Relaxed structures: PtTe

Biaxial strain was applied to PtTe in the (0001) plane. Positive strain is tensile. The atoms and the rest of the lattice relaxed, so that the only stress is the imposed one.

PtTe (R-3m), -2% biaxial strain in the (0001) plane, relaxed in PBE+D3(BJ) (VASP):
{"group": "R-3m", "cell": {"a": 3.886, "c": 20.197}, "sites": [["Pt", "6c", 0, 0, 0.371], ["Te", "6c", 0, 0, 0.1018]]}

PtTe (R-3m), -1% biaxial strain in the (0001) plane, relaxed in PBE+D3(BJ) (VASP):
{"group": "R-3m", "cell": {"a": 3.926, "c": 19.926}, "sites": [["Pt", "6c", 0, 0, 0.3709], ["Te", "6c", 0, 0, 0.1012]]}

PtTe (R-3m), +1% biaxial strain in the (0001) plane, relaxed in PBE+D3(BJ) (VASP):
{"group": "R-3m", "cell": {"a": 4.005, "c": 19.421}, "sites": [["Pt", "6c", 0, 0, 0.3707], ["Te", "6c", 0, 0, 0.1]]}

PtTe (R-3m), +2% biaxial strain in the (0001) plane, relaxed in PBE+D3(BJ) (VASP):
{"group": "R-3m", "cell": {"a": 4.045, "c": 19.188}, "sites": [["Pt", "6c", 0, 0, 0.3705], ["Te", "6c", 0, 0, 0.0995]]}

PtTe (R-3m), +2% biaxial strain in the (0001) plane, other dimensions held, relaxed in PBE+D3(BJ) (VASP):
{"group": "R-3m", "cell": {"a": 4.045, "c": 19.669}, "sites": [["Pt", "6c", 0, 0, 0.3702], ["Te", "6c", 0, 0, 0.0981]]}
